Relaxed structures: Zr2VRu3Si3

A uniaxial stress strained Zr2VRu3Si3 along [001]. Positive strain is tensile. Indices refer to the conventional cell of the ordered crystal (Amm2). On the hexagonal axes of the simpler crystal in which V and Zr aren't told apart, [001] is of the type <11-20>. The atoms and the rest of the lattice relaxed, so that the only stress is the imposed one.

Zr2VRu3Si3 (Amm2), +1.5% uniaxial strain along [001], spin-polarized, relaxed in PBEsol (VASP):
{"group": "Amm2", "cell": {"a": 3.601, "b": 11.092, "c": 6.72}, "sites": [["Ru", "2a", 0, 0, 0.7595], ["Ru", "4d", 0, 0.1256, 0.1227], ["Si", "2b", 0.5, 0, 0.0238], ["Si", "4d", 0, 0.1553, 0.4905], ["V", "2b", 0.5, 0, 0.4164], ["Zr", "4e", 0.5, 0.2042, 0.787]]}

Zr2VRu3Si3 (Amm2), +3% uniaxial strain along [001], spin-polarized, relaxed in PBEsol (VASP):
{"group": "Amm2", "cell": {"a": 3.561, "b": 11.082, "c": 6.82}, "sites": [["Ru", "2a", 0, 0, 0.7612], ["Ru", "4d", 0, 0.1267, 0.1219], ["Si", "2b", 0.5, 0, 0.0277], ["Si", "4d", 0, 0.1548, 0.4887], ["V", "2b", 0.5, 0, 0.4171], ["Zr", "4e", 0.5, 0.2023, 0.7864]]}

Zr2VRu3Si3 (Amm2), +4.5% uniaxial strain along [001], spin-polarized, relaxed in PBEsol (VASP):
{"group": "Amm2", "cell": {"a": 3.53, "b": 11.078, "c": 6.919}, "sites": [["Ru", "2a", 0, 0, 0.7626], ["Ru", "4d", 0, 0.1275, 0.1221], ["Si", "2b", 0.5, 0, 0.0274], ["Si", "4d", 0, 0.1544, 0.4887], ["V", "2b", 0.5, 0, 0.4155], ["Zr", "4e", 0.5, 0.2017, 0.7865]]}

Zr2VRu3Si3 (Amm2), +4.5% uniaxial strain along [001], other dimensions held, spin-polarized, relaxed in PBEsol (VASP):
{"group": "Amm2", "cell": {"a": 3.631, "b": 11.106, "c": 6.919}, "sites": [["Ru", "2a", 0, 0, 0.7621], ["Ru", "4d", 0, 0.1259, 0.1231], ["Si", "2b", 0.5, 0, 0.0241], ["Si", "4d", 0, 0.1553, 0.4909], ["V", "2b", 0.5, 0, 0.4142], ["Zr", "4e", 0.5, 0.2038, 0.7859]]}
